Monoclinic In2AlGaS4 from first principles

In2AlGaS4 was built from InAlS2 (Ima2) by replacing 50% of the Al by Ga in an ordered pattern.

We optimised the atoms and lattice with plane-wave r2SCAN in our DFT code, keeping the symmetry. We then ran the hybrid HSE06 (VASP) on the result. For comparison we relaxed it with PBEsol (our DFT code) and the machine-learned potential PET-MAD-S 1.6.

Computing times, on virtual CPUs of a shared Intel Xeon server
Method | k-points | One run
r2SCAN (our DFT code) | 5×5×5 | 1.9 min on 1 CPU
PBEsol (our DFT code) | 5×5×5 | 68 s on 1 CPU
r2SCAN+D3(BJ) (our DFT code) | 5×5×5 | 62 s on 1 CPU
OFR2 (VASP) | 5×5×5 | not given
DD-r2SCANH (VASP) | 3×3×3 | not given
HSE06 (VASP) | 3×3×3 | not given
PET-MAD-S 1.6 | n/a | under 1 s on 1 CPU
One run is the wall time to compute the 8-atom cell from scratch, at fixed geometry with those k-points, plus any analysis of its bands, orbitals and charges, which differs between methods. One run of DD-r2SCANH (VASP) leaves out the run for its permittivity.

The formation energy's elemental references include the S8 molecule.

The crystal is monoclinic (Cm). Its primitive cell in POSCAR format:
In2AlGaS4
1.0
-3.4379 4.5766 3.0598
3.4379 -4.5691 3.0486
3.4379 4.5691 -3.0486
Ga Al S In
1 1 4 2
Direct
0.3136 0.1948 0.6188
0.5726 0.6927 0.3799
0.2917 0.2908 0.0022
0.2917 0.7895 0.5009
0.6717 0.561 0.6107
0.9445 0.0567 0.3878
0.8476 0.2569 0.0906
0.1624 0.7534 0.9091

Al has 4 S at 2.22 to 2.28 Å; In has 3 S at 2.85 to 2.98 Å; Ga has 4 S at 2.24 to 2.31 Å.

At 0 K, r2SCAN finds no imaginary vibration at the zone centre, though PBEsol finds a vibration that is very soft or unstable.

Property | r2SCAN | HSE06 | PBEsol | PET-MAD-S 1.6
Band gap (eV) | 1.26 | 1.56 | 0.82 | n/a
Formation energy (eV/atom) | −0.817 | n/a | −0.663 | −0.813
Volume per atom (Å³) | 24.01 | n/a | 23.07 | 24.27
Bulk modulus (GPa) | n/a | n/a | 35 | 34
Harmonic-mean electron mass (m_e) | 0.295 | n/a | 0.265 | n/a
Harmonic-mean hole mass (m_e) | 0.57 | n/a | 0.47 | n/a

In r2SCAN the gap is indirect; the valence edge is mainly In s and S p.